Relaxed structures: Co2NiSi6

In Co2NiSi6, every Ni atom was replaced by Zr, Ru or Pd. Each began in the structure of Co2NiSi6, and the atoms and the lattice relaxed within its symmetry.

Co2RuSi6 (P-3m1), unstable to distortion according to a learned potential, relaxed in PBEsol (VASP):
{"group": "P-3m1", "cell": {"a": 3.775, "c": 9.646}, "sites": [["Co", "2d", "1/3", "2/3", 0.342], ["Ru", "1a", 0, 0, 0], ["Si", "2c", 0, 0, 0.2609], ["Si", "2d", "1/3", "2/3", 0.1101], ["Si", "2d", "1/3", "2/3", 0.5799]]}

Co2PdSi6 (P-3m1), held on the lattice of Co2NiSi6, relaxed in PBEsol (VASP):
{"group": "P-3m1", "cell": {"a": 3.773, "c": 9.191}, "sites": [["Co", "2d", "1/3", "2/3", 0.339], ["Pd", "1a", 0, 0, 0], ["Si", "2c", 0, 0, 0.2692], ["Si", "2d", "1/3", "2/3", 0.1012], ["Si", "2d", "1/3", "2/3", 0.5829]]}
